Computed properties of Ba2CuAsO (P21/m)

The starting structure is a calculated one from the Alexandria database (agm005000869).

Method
We optimised the atoms and lattice with plane-wave HSE06 in our DFT code, keeping the symmetry. For comparison we relaxed it with r2SCAN (our DFT code) and the machine-learned potential MACE-MPA-0.

Computing times, on virtual CPUs of a shared AMD EPYC server
Method | k-points | One run
HSE06 (our DFT code) | 3×4×2 | 75 s on 1 CPU
r2SCAN (our DFT code) | 4×7×3 | 76 s on 1 CPU
r2SCAN+rVV10 (our DFT code) | 4×7×3 | 39 s on 1 CPU
DD-r2SCANH (VASP) | 3×4×2 | not given
MACE-MPA-0 | n/a | under 1 s on 1 CPU
One run is the wall time to compute the 10-atom cell from scratch, at fixed geometry with those k-points, plus any analysis of its bands, orbitals and charges, which differs between methods. One run of DD-r2SCANH (VASP) leaves out the run for its permittivity. Semilocal runs correct the energies, forces and stresses of HSE06 (our DFT code) for a coarse k-mesh, and a single run's time leaves them out.

The HSE06 k-mesh is coarse, which can put its gap about 0.05 eV off.

Structure
The crystal is monoclinic (P21/m). Its primitive cell in JSON:
{"lattice_angstrom": [[6.9901, 0.0, 0.0135], [0.0, 4.2182, 0.0], [-2.741, 0.0, 8.3607]], "species": ["O", "O", "Cu", "Cu", "As", "As", "Ba", "Ba", "Ba", "Ba"], "fractional": [[0.8361, 0.75, 0.8352], [0.1639, 0.25, 0.1648], [0.5294, 0.75, 0.7512], [0.4706, 0.25, 0.2488], [0.6577, 0.75, 0.297], [0.3423, 0.25, 0.703], [0.2033, 0.75, 0.3847], [0.7967, 0.25, 0.6153], [0.2201, 0.75, 0.9671], [0.7799, 0.25, 0.0329]]}

Cu has 2 As at 2.45 and 1 O at 2.04 Å.

Properties
Property | HSE06 | r2SCAN | MACE-MPA-0
Band gap (eV) | 1.27 | 0.72 | n/a
Formation energy (eV/atom) | −1.509 | −1.592 | −1.440
Volume per atom (Å³) | 24.67 | 24.61 | 24.70
Bulk modulus (GPa) | 52 | 54 | 48
Harmonic-mean hole mass (m_e) | n/a | 0.42 | n/a
Shear modulus (GPa) | 29 | 29 | 27

In HSE06 the gap is direct.

Stability
At 0 K, PBEsol in our DFT code finds no imaginary vibration at the zone centre.